Er3Co6Si2 (Im-3m)

The starting structure is that of Gd3Ni6Si2 (Im-3m), with Gd replaced by Er, and Ni replaced by Co.

VASP relaxed the atoms and the lattice in PBE, with PBE PAW potentials (Si, Co, Er_3), a 520 eV cutoff, Gaussian smearing of 0.1 eV and 4×4×4 k-points along the computed cell's own vectors. The spins are collinear and spin–orbit coupling is left out, so no moment has an orbital part. An atom's moment is the part within a sphere round it, so the atoms' moments needn't add up to the cell's. In a test, such moments on V to Ni lay typically 0.2 to 0.4 μB from measured ordered moments. In a test, a search of spin orders like the one below ended with antiparallel spins for three in four known antiferromagnets, and with parallel ones for seven in eight ferromagnets.

Computing times, on virtual CPUs of a shared server
Method | k-points | Work | Runs | Total CPU time
PBE (VASP) | 4×4×4 | 1 cell of 22 atoms, relaxed | 4 | 2.5 h
A total includes any relaxation, mostly from another method's geometry, and further runs for band edges, spin states, other properties or references, whose cells and meshes can differ.

The 4f electrons of Er are frozen in the core, as in Er³⁺, so no computed moment includes theirs. By Hund's rules the free ion has 9 μB, from spin and orbit together, and a crystal's field can lower that. The PBE formation energy is against the pure elements, each relaxed by the same method, and has no fitted corrections. In a test on known compounds, such values lay typically 0.05 eV per atom from measured enthalpies, and over 0.18 in one case of ten. It doesn't show whether the crystal is stable against other compounds.

The crystal is cubic, Im-3m (No. 229), with a = 8.671 Å. These and the sites are of the conventional cell, and the computed one has 22 atoms.

Element | Site | Position | Spin moment in PBE, without the 4f electrons of Er (μB)
Si | 8c | 1/4, 1/4, 1/4 | −0.01
Co | 24h | 0, 0.3354, 0.3354 | 0.73
Er | 12e | 0, 0, 0.2858 | −0.12

Property | Method and value
Net spin moment of the 22-atom cell, without the 4f electrons of Er | PBE gives 7.89 μB
Formation energy | PBE gives −0.488 eV/atom
Volume | PBE gives 14.82 Å³ per atom

In PBE the state given has parallel spins, and no gap or one of under 0.1 eV. Its spins started with sizes of 2.5 μB on Co. The crystal was first relaxed from a start with parallel spins, and two other patterns of signs were then tried at that geometry. The first state is the one given. The nearest other had no atom with a moment of 0.1 μB or more, with a net moment of 0.00 μB for this cell, and lay 20 meV per atom of Co above it. An order that wasn't tried may lie lower. The relaxation kept the symmetry of the atoms and their starting spins. Any distortions of under 0.02 Å were then averaged out.